Relaxed structures: CuSn2

In CuSn2, every Cu atom was replaced by Ni, Ag or Au. Each began in the structure of CuSn2, and the atoms and the lattice relaxed within its symmetry.

CuSn2 (Fm-3m), relaxed in LDA (our DFT code):
{"group": "Fm-3m", "cell": {"a": 6.325}, "sites": [["Cu", "4a", 0, 0, 0], ["Sn", "8c", 0.25, 0.25, 0.25]]}

CuSn2 (Fm-3m), relaxed in OFR2 (VASP):
{"group": "Fm-3m", "cell": {"a": 6.386}, "sites": [["Cu", "4a", 0, 0, 0], ["Sn", "8c", 0.25, 0.25, 0.25]]}

NiSn2 (Fm-3m), relaxed in LDA (our DFT code):
{"group": "Fm-3m", "cell": {"a": 6.134}, "sites": [["Ni", "4a", 0, 0, 0], ["Sn", "8c", 0.25, 0.25, 0.25]]}

AgSn2 (Fm-3m), relaxed in OFR2 (VASP):
{"group": "Fm-3m", "cell": {"a": 6.681}, "sites": [["Ag", "4a", 0, 0, 0], ["Sn", "8c", 0.25, 0.25, 0.25]]}

AgSn2 (Fm-3m), relaxed in HISS (our DFT code):
{"group": "Fm-3m", "cell": {"a": 6.726}, "sites": [["Ag", "4a", 0, 0, 0], ["Sn", "8c", 0.25, 0.25, 0.25]]}

AgSn2 (Fm-3m), relaxed in HSE06 (our DFT code):
{"group": "Fm-3m", "cell": {"a": 6.746}, "sites": [["Ag", "4a", 0, 0, 0], ["Sn", "8c", 0.25, 0.25, 0.25]]}

AuSn2 (Fm-3m), relaxed in r2SCAN (our DFT code):
{"group": "Fm-3m", "cell": {"a": 6.722}, "sites": [["Au", "4a", 0, 0, 0], ["Sn", "8c", 0.25, 0.25, 0.25]]}

AuSn2 (Fm-3m), relaxed in OFR2 (VASP):
{"group": "Fm-3m", "cell": {"a": 6.676}, "sites": [["Au", "4a", 0, 0, 0], ["Sn", "8c", 0.25, 0.25, 0.25]]}

AuSn2 (Fm-3m), relaxed in HISS (our DFT code):
{"group": "Fm-3m", "cell": {"a": 6.705}, "sites": [["Au", "4a", 0, 0, 0], ["Sn", "8c", 0.25, 0.25, 0.25]]}

AuSn2 (Fm-3m), relaxed in HSE06 (our DFT code):
{"group": "Fm-3m", "cell": {"a": 6.73}, "sites": [["Au", "4a", 0, 0, 0], ["Sn", "8c", 0.25, 0.25, 0.25]]}

AgSn2 (Fm-3m), held on the lattice of CuSn2, relaxed in r2SCAN (our DFT code):
{"group": "Fm-3m", "cell": {"a": 6.428}, "sites": [["Ag", "4a", 0, 0, 0], ["Sn", "8c", 0.25, 0.25, 0.25]]}

AgSn2 (Fm-3m), held on the lattice of CuSn2, relaxed in PBEsol (VASP):
{"group": "Fm-3m", "cell": {"a": 6.393}, "sites": [["Ag", "4a", 0, 0, 0], ["Sn", "8c", 0.25, 0.25, 0.25]]}

AgSn2 (Fm-3m), held on the lattice of CuSn2, relaxed in LDA (our DFT code):
{"group": "Fm-3m", "cell": {"a": 6.325}, "sites": [["Ag", "4a", 0, 0, 0], ["Sn", "8c", 0.25, 0.25, 0.25]]}

AgSn2 (Fm-3m), held on the lattice of CuSn2, relaxed in OFR2 (VASP):
{"group": "Fm-3m", "cell": {"a": 6.386}, "sites": [["Ag", "4a", 0, 0, 0], ["Sn", "8c", 0.25, 0.25, 0.25]]}

AgSn2 (Fm-3m), held on the lattice of CuSn2, relaxed in HISS (our DFT code):
{"group": "Fm-3m", "cell": {"a": 6.431}, "sites": [["Ag", "4a", 0, 0, 0], ["Sn", "8c", 0.25, 0.25, 0.25]]}

AgSn2 (Fm-3m), held on the lattice of CuSn2, relaxed in HSE06 (our DFT code):
{"group": "Fm-3m", "cell": {"a": 6.457}, "sites": [["Ag", "4a", 0, 0, 0], ["Sn", "8c", 0.25, 0.25, 0.25]]}
